Relaxed structures: Pt3Ni5

Films of Pt3Ni5 with (110) faces were cut to different thicknesses. Each has the bulk's composition, and bare surfaces. Indices refer to the conventional cell of the ordered crystal (P4/mmm). On the cubic axes of the simpler crystal in which Ni and Pt aren't told apart, (110) is of the type {100}. The in-plane lattice was held at the bulk's, and all atoms relaxed.

Pt3Ni5 (P4/mmm), spin-polarized, relaxed in r2SCAN:
{"group": "P4/mmm", "cell": {"a": 2.676, "c": 13.958}, "sites": [["Ni", "1a", 0, 0, 0], ["Ni", "2g", 0, 0, 0.2601], ["Ni", "2h", 0.5, 0.5, 0.3699], ["Pt", "1b", 0, 0, 0.5], ["Pt", "2h", 0.5, 0.5, 0.1299]]}

The (110) surface of Pt3Ni5 (P4/mmm), 3.8 Å film, spin-polarized, relaxed in PBEsol:
16
Lattice="13.9473 0 0 0 3.7529 0 0 0 14.8765" pbc="T T F"
Pt 1.763 0 6.493
Pt 12.185 0 6.493
Pt 6.974 1.876 6.489
Ni 5.198 0 6.624
Ni 8.75 0 6.624
Ni 0 1.876 6.576
Ni 3.542 1.876 6.625
Ni 10.406 1.876 6.625
Ni 0 0 8.3
Ni 3.542 0 8.252
Ni 10.406 0 8.252
Ni 5.198 1.876 8.253
Ni 8.75 1.876 8.253
Pt 6.974 0 8.387
Pt 1.763 1.876 8.383
Pt 12.185 1.876 8.383

The (110) surface of Pt3Ni5 (P4/mmm), 3.8 Å film, spin-polarized, relaxed in r2SCAN:
16
Lattice="13.9592 0 0 0 3.7848 0 0 0 14.8765" pbc="T T F"
Pt 1.747 0 6.489
Pt 12.212 0 6.489
Ni 0 1.892 6.499
Pt 6.98 1.892 6.486
Ni 5.213 0 6.609
Ni 8.746 0 6.609
Ni 3.522 1.892 6.619
Ni 10.437 1.892 6.619
Ni 3.522 0 8.257
Ni 10.437 0 8.257
Ni 5.213 1.892 8.267
Ni 8.746 1.892 8.267
Ni 0 0 8.378
Pt 6.98 0 8.391
Pt 1.747 1.892 8.388
Pt 12.212 1.892 8.388

The (110) surface of Pt3Ni5 (P4/mmm), 5.6 Å film, spin-polarized, relaxed in PBEsol:
24
Lattice="13.9473 0 0 0 3.7529 0 0 0 16.7529" pbc="T T F"
Pt 1.785 0 6.496
Pt 12.163 0 6.496
Ni 0 1.876 6.544
Pt 6.974 1.876 6.488
Ni 5.162 0 6.632
Ni 8.786 0 6.632
Ni 3.592 1.876 6.637
Ni 10.356 1.876 6.637
Ni 0 0 8.376
Ni 3.562 0 8.376
Pt 6.974 0 8.376
Ni 10.385 0 8.376
Pt 1.77 1.876 8.376
Ni 5.198 1.876 8.376
Ni 8.75 1.876 8.376
Pt 12.178 1.876 8.376
Ni 5.162 0 10.121
Ni 8.786 0 10.121
Ni 3.592 1.876 10.116
Ni 10.356 1.876 10.116
Ni 0 1.876 10.209
Pt 1.785 0 10.257
Pt 12.163 0 10.257
Pt 6.974 1.876 10.265

The (110) surface of Pt3Ni5 (P4/mmm), 5.6 Å film, spin-polarized, relaxed in r2SCAN:
24
Lattice="13.9592 0 0 0 3.7848 0 0 0 16.7529" pbc="T T F"
Pt 1.794 0 6.477
Pt 12.165 0 6.477
Ni 0 1.892 6.514
Pt 6.98 1.892 6.476
Ni 5.15 0 6.604
Ni 8.809 0 6.604
Ni 3.611 1.892 6.611
Ni 10.348 1.892 6.611
Ni 0 0 8.376
Ni 3.556 0 8.376
Pt 6.98 0 8.376
Ni 10.403 0 8.376
Pt 1.777 1.892 8.376
Ni 5.206 1.892 8.376
Ni 8.753 1.892 8.376
Pt 12.182 1.892 8.376
Ni 5.15 0 10.149
Ni 8.809 0 10.149
Ni 3.611 1.892 10.142
Ni 10.348 1.892 10.142
Ni 0 1.892 10.239
Pt 1.794 0 10.276
Pt 12.165 0 10.276
Pt 6.98 1.892 10.277

The (110) surface of Pt3Ni5 (P4/mmm), 7.5 Å film, spin-polarized, relaxed in PBEsol:
32
Lattice="13.9473 0 0 0 3.7529 0 0 0 18.6294" pbc="T T F"
Pt 1.823 0 6.493
Pt 12.125 0 6.493
Pt 6.974 1.876 6.504
Ni 5.155 0 6.64
Ni 8.793 0 6.64
Ni 0 1.876 6.553
Ni 3.603 1.876 6.642
Ni 10.344 1.876 6.642
Ni 0 0 8.331
Ni 3.585 0 8.4
Pt 6.974 0 8.371
Ni 10.362 0 8.4
Pt 1.774 1.876 8.372
Ni 5.177 1.876 8.393
Ni 8.77 1.876 8.393
Pt 12.173 1.876 8.372
Ni 5.177 0 10.236
Ni 8.77 0 10.236
Ni 3.585 1.876 10.229
Ni 10.362 1.876 10.229
Pt 1.774 0 10.257
Pt 12.173 0 10.257
Ni 0 1.876 10.299
Pt 6.974 1.876 10.258
Ni 3.603 0 11.987
Ni 10.344 0 11.987
Ni 5.155 1.876 11.989
Ni 8.793 1.876 11.989
Ni 0 0 12.077
Pt 6.974 0 12.125
Pt 1.823 1.876 12.137
Pt 12.125 1.876 12.137

The (110) surface of Pt3Ni5 (P4/mmm), 7.5 Å film, spin-polarized, relaxed in r2SCAN (doubtful):
32
Lattice="13.9592 0 0 0 3.7848 0 0 0 18.6294" pbc="T T F"
Pt 1.858 0 6.45
Pt 12.101 0 6.45
Ni 0 1.892 6.469
Pt 6.98 1.892 6.465
Ni 5.137 0 6.627
Ni 8.822 0 6.627
Ni 3.612 1.892 6.636
Ni 10.347 1.892 6.636
Ni 0 0 8.292
Pt 6.98 0 8.331
Pt 1.74 1.892 8.336
Pt 12.219 1.892 8.336
Ni 3.576 0 8.423
Ni 10.383 0 8.423
Ni 5.189 1.892 8.399
Ni 8.77 1.892 8.399
Ni 5.189 0 10.23
Ni 8.77 0 10.23
Ni 3.576 1.892 10.206
Ni 10.383 1.892 10.206
Pt 1.74 0 10.293
Pt 12.219 0 10.293
Ni 0 1.892 10.337
Pt 6.98 1.892 10.298
Ni 3.612 0 11.994
Ni 10.347 0 11.994
Ni 5.137 1.892 12.002
Ni 8.822 1.892 12.002
Ni 0 0 12.16
Pt 6.98 0 12.165
Pt 1.858 1.892 12.179
Pt 12.101 1.892 12.179

The (110) surface of Pt3Ni5 (P4/mmm), 9.4 Å film, spin-polarized, relaxed in PBEsol:
40
Lattice="13.9473 0 0 0 3.7529 0 0 0 20.5058" pbc="T T F"
Pt 1.827 0 6.478
Pt 12.12 0 6.478
Pt 6.974 1.876 6.499
Ni 5.162 0 6.648
Ni 8.786 0 6.648
Ni 0 1.876 6.565
Ni 3.613 1.876 6.638
Ni 10.335 1.876 6.638
Ni 0 0 8.306
Ni 3.584 0 8.396
Pt 6.974 0 8.383
Ni 10.363 0 8.396
Pt 1.789 1.876 8.368
Ni 5.178 1.876 8.391
Ni 8.77 1.876 8.391
Pt 12.158 1.876 8.368
Pt 1.773 0 10.253
Ni 5.155 0 10.253
Ni 8.792 0 10.253
Pt 12.175 0 10.253
Ni 0 1.876 10.253
Ni 3.599 1.876 10.253
Pt 6.974 1.876 10.253
Ni 10.348 1.876 10.253
Ni 3.584 0 12.109
Pt 6.974 0 12.123
Ni 10.363 0 12.109
Pt 1.789 1.876 12.138
Ni 5.178 1.876 12.114
Ni 8.77 1.876 12.114
Pt 12.158 1.876 12.138
Ni 0 0 12.2
Ni 5.162 0 13.858
Ni 8.786 0 13.858
Ni 0 1.876 13.941
Ni 3.613 1.876 13.868
Ni 10.335 1.876 13.868
Pt 1.827 0 14.028
Pt 12.12 0 14.028
Pt 6.974 1.876 14.007

The (110) surface of Pt3Ni5 (P4/mmm), 9.4 Å film, spin-polarized, relaxed in r2SCAN:
40
Lattice="13.9592 0 0 0 3.7848 0 0 0 20.5058" pbc="T T F"
Pt 1.858 0 6.439
Pt 12.101 0 6.439
Ni 0 1.892 6.485
Pt 6.98 1.892 6.467
Ni 5.151 0 6.615
Ni 8.808 0 6.615
Ni 3.627 1.892 6.62
Ni 10.333 1.892 6.62
Ni 0 0 8.286
Pt 6.98 0 8.345
Pt 1.773 1.892 8.33
Pt 12.186 1.892 8.33
Ni 3.577 0 8.403
Ni 10.382 0 8.403
Ni 5.187 1.892 8.394
Ni 8.773 1.892 8.394
Pt 1.75 0 10.253
Ni 5.141 0 10.253
Ni 8.818 0 10.253
Pt 12.209 0 10.253
Ni 0 1.892 10.253
Ni 3.61 1.892 10.253
Pt 6.98 1.892 10.253
Ni 10.349 1.892 10.253
Ni 3.577 0 12.103
Ni 10.382 0 12.103
Ni 5.187 1.892 12.111
Ni 8.773 1.892 12.111
Ni 0 0 12.219
Pt 6.98 0 12.161
Pt 1.773 1.892 12.175
Pt 12.186 1.892 12.175
Ni 5.151 0 13.891
Ni 8.808 0 13.891
Ni 3.627 1.892 13.886
Ni 10.333 1.892 13.886
Ni 0 1.892 14.021
Pt 6.98 1.892 14.039
Pt 1.858 0 14.067
Pt 12.101 0 14.067
